Rb2PbSnBr6 (P4/mmm)

Rb2PbSnBr6 was modelled from Cs2PbSnI6 (P4/mmm; itself made from CsPbI3 by substitution) by replacing Cs by Rb, then replacing I by Br.

How was it computed?
VASP relaxed the cell in PBE, with PBE PAW potentials (Br, Rb_sv, Sn_d, Pb_d), a 450 eV cutoff, Gaussian smearing of 0.02 eV. That geometry also served for the hybrid HSE06@PBE (GPAW). A copy was also relaxed with the machine-learned potential PET-OMat-S+D3(BJ).

Computing times, on virtual CPUs of a shared server
Method | k-points | One run
PBE (VASP) | 4×4×2 | not given
HSE06@PBE (GPAW) | 2×2×1 | 96 s on 2 CPUs
PET-OMat-S+D3(BJ) | n/a | under 1 s on 1 CPU
One run is the wall time to compute the 10-atom cell from scratch, at fixed geometry with those k-points, plus any analysis of its bands, orbitals and charges, which differs between methods.

A machine-learned potential finds that this structure, once disturbed, distorts and gains at least 43 meV per atom. Spin-orbit coupling is left out of the properties listed below, though the crystal holds Pb. The formation energy's elemental references include the Br2 molecule.

Where are the atoms?
{"space_group": "P4/mmm (No. 123)", "abc_angstrom": [5.939, 5.939, 11.87], "angles": [90, 90, 90], "sites": [["Sn", "1b", 0, 0, 0.5], ["Br", "2g", 0, 0, 0.2534], ["Br", "2f", 0, 0.5, 0], ["Br", "2e", 0, 0.5, 0.5], ["Rb", "2h", 0.5, 0.5, 0.2555], ["Pb", "1a", 0, 0, 0]]}

What does the calculation predict?
Property | Method and value
Band gap (eV) | PBE gives 1.06, HSE06@PBE gives 1.64
Formation energy (eV/atom) | PBE gives −1.293, PET-OMat-S+D3(BJ) gives −1.447
Volume per atom (Å³) | PBE gives 41.86, PET-OMat-S+D3(BJ) gives 40.08
Harmonic-mean electron mass (m_e) | PBE gives 0.184

In PBE the gap is direct; the valence edge is mainly Br p and Sn s; the conduction edge is mainly Sn p and Pb p.

What is known of its stability?
At 0 K, PET-OMat-S+D3(BJ) finds it unstable, with imaginary vibration at the zone centre (down to 26i cm⁻¹).